H4Sc3AlO8 (Pm)

H4Sc3AlO8 was modelled from HGaO2 (Pnma) by replacing 25% of the Ga by Al in an ordered pattern, then replacing Ga by Sc.

Our DFT code relaxed the cell in r2SCAN, with our DFT code's soft PAW datasets, plane waves to 500 eV, Gaussian smearing of 0.02 eV. That geometry also served for G0W0@PBE (VASP). A copy was also relaxed with PBEsol (our DFT code).

Computing times, on virtual CPUs of a shared Intel Xeon server
Method | k-points | One run
r2SCAN (our DFT code) | 3×9×6 | 2.1 min on 2 CPUs
PBEsol (our DFT code) | 3×9×6 | 2.1 min on 1 CPU
r2SCAN+D3(BJ) (our DFT code) | 3×9×6 | 94 s on 1 CPU
HSE06 (our DFT code) | 2×5×4 | 18 min on 1 CPU
HSEsol (our DFT code) | 2×5×4 | 9.8 min on 1 CPU
G0W0@PBE (VASP) | 2×5×3 | not given
evGW@r2SCAN (VASP) | 1×4×3 | not given
One run is the wall time to compute the 16-atom cell from scratch, at fixed geometry with those k-points, plus any analysis of its bands, orbitals and charges, which differs between methods. Semilocal runs correct the energies, forces and stresses of HSE06 (our DFT code) and HSEsol (our DFT code) for a coarse k-mesh, and a single run's time leaves them out.

The G0W0@PBE gap is rough, as its basis and k-mesh aren't fully converged.

The crystal is monoclinic (Pm). Its primitive cell in POSCAR format:
H4Sc3AlO8
1.0
10.0965 0 0.0468
0 3.125 0
0.0213 0 4.6923
H O Al Sc
4 8 1 3
Direct
0.5691 0.25 0.1128
0.0988 0.25 0.3863
0.4074 0.75 0.8927
0.9165 0.75 0.5994
0.6895 0.25 0.8161
0.2095 0.25 0.6755
0.3114 0.75 0.2192
0.802 0.75 0.3085
0.5395 0.25 0.3123
0.0631 0.25 0.1915
0.4326 0.75 0.6893
0.9483 0.75 0.7964
0.3569 0.25 0.4397
0.8579 0.25 0.0593
0.6393 0.75 0.5676
0.158 0.75 0.9333

Property | r2SCAN | G0W0@PBE | PBEsol
Band gap (eV) | 5.00 | 7.08 | 4.46
Formation energy (eV/atom) | −2.712 | n/a | −2.595
Volume per atom (Å³) | 9.25 | n/a | 9.07
Mean static permittivity | 11.7 | n/a | 12.8
Harmonic-mean electron mass (m_e) | n/a | n/a | 1.479

In r2SCAN the valence edge is mainly O p; the conduction edge is mainly Sc d. evGW@r2SCAN tends to overestimate gaps. The self-consistent evGW@r2SCAN in the program VASP gives a band gap of 8.53 eV.

At 0 K, r2SCAN finds no imaginary vibration at the zone centre.